Relaxed structures: ZrTiSn2S8

One point defect at a time was put into ZrTiSn2S8: Sn vacancy; Sn interstitial. The perfect cell has 24 atoms. Its lattice was held, and the atoms relaxed.

A neutral Sn vacancy in ZrTiSn2S8 (C2/m), 24-atom cell, relaxed in r2SCAN (VASP):
23
Lattice="0 -7.3333 0 2.1911 3.6666 6.0477 -10.3027 3.6666 5.8147" pbc="T T T"
Zr 0 0 0
S -1.145 -1.826 1.458
S -0.586 -5.864 2.137
Sn -5.151 -1.833 2.907
Ti -2.17 -0.256 2.9
Sn -5.151 1.833 2.907
Sn 1.096 -1.833 3.024
S -0.047 0.446 3.846
S -3.049 1.677 4.311
S -6.212 -3.676 4.359
S -3.015 -1.826 4.441
S -6.172 -0.032 4.391
S 0.069 -2.936 4.927
Zr -4.056 0 5.931
S -8.181 2.936 6.935
S -5.097 1.826 7.421
S -1.939 0.032 7.471
S -1.9 3.676 7.504
S -5.062 -1.677 7.551
S -8.064 -0.446 8.016
Ti -5.941 0.256 8.963
S -7.526 5.864 9.725
S -6.966 1.826 10.405

A neutral Sn vacancy in ZrTiSn2S8 (C2/m), 24-atom cell, relaxed in PBEsol (VASP):
23
Lattice="0 -7.2873 0 2.1736 3.6436 5.9643 -10.1467 3.6436 5.7078" pbc="T T T"
Zr 0 0 0
S -1.143 -1.821 1.422
S -0.544 -5.821 2.112
Sn -5.073 -1.822 2.854
Ti -2.131 -0.253 2.865
Sn -5.073 1.822 2.854
Sn 1.087 -1.822 2.982
S -0.018 0.442 3.823
S -2.963 1.671 4.248
S -6.14 -3.662 4.318
S -6.109 -0.036 4.332
S -2.925 -1.827 4.398
S 0.042 -2.905 4.905
Zr -3.987 0 5.836
S -8.016 2.905 6.768
S -1.865 0.036 7.34
S -5.048 1.827 7.274
S -5.011 -1.671 7.424
S -1.833 3.662 7.354
S -7.955 -0.442 7.849
Ti -5.842 0.253 8.807
S -7.429 5.821 9.56
S -6.83 1.821 10.25

A neutral Sn interstitial in ZrTiSn2S8 (C2/m), 24-atom cell, relaxed in r2SCAN (VASP):
25
Lattice="0 -7.3333 0 2.1911 3.6666 6.0477 -10.3027 3.6666 5.8147" pbc="T T T"
S -1.084 -5.624 1.482
S -1.184 -1.815 1.527
Ti -2.109 -0.003 2.902
Sn 0.967 1.789 3.032
Sn 0.805 -1.864 3.091
S -6.358 -3.675 4.2
S -3.134 -1.716 4.322
S -3.035 1.809 4.278
S -0.18 0.006 4.43
S -6.216 0.06 4.351
S -0.06 -3.741 4.558
Sn -7.261 -1.837 5.809
Zr -4.064 0.128 5.85
Zr 2.036 3.532 6.002
S -1.968 0.068 7.294
S -8.306 3.6 7.268
S -5.14 -1.704 7.392
S -8.163 0.002 7.419
S -5.175 1.782 7.44
S -1.847 3.655 7.422
Sn -2.832 -1.809 8.761
Ti -6.165 -0.003 8.833
Sn -2.995 1.872 8.819
S -7.156 5.544 10.226
S -7.19 1.698 10.274

A neutral Sn interstitial in ZrTiSn2S8 (C2/m), 24-atom cell, relaxed in PBEsol (VASP):
25
Lattice="0 -7.2873 0 2.1736 3.6436 5.9643 -10.1467 3.6436 5.7078" pbc="T T T"
S -1.079 -5.583 1.447
S -1.207 -1.823 1.485
Ti -2.074 -0.003 2.855
Sn 0.964 1.766 3.007
Sn 0.749 -1.878 3.069
S -6.259 -3.668 4.132
S -2.94 1.817 4.225
S -3.069 -1.71 4.264
S -6.143 0.091 4.264
S -0.194 -0.003 4.413
S -0.089 -3.745 4.549
Sn -7.147 -1.825 5.709
Zr -4.019 0.133 5.753
Zr 2.045 3.504 5.922
S -1.885 0.095 7.126
S -8.151 3.546 7.155
S -5.042 -1.703 7.281
S -8.035 0.017 7.287
S -5.126 1.787 7.307
S -1.78 3.64 7.262
Sn -2.723 -1.772 8.606
Ti -6.06 -0.003 8.691
Sn -2.937 1.871 8.668
S -7.078 1.696 10.102
S -6.994 5.493 10.075
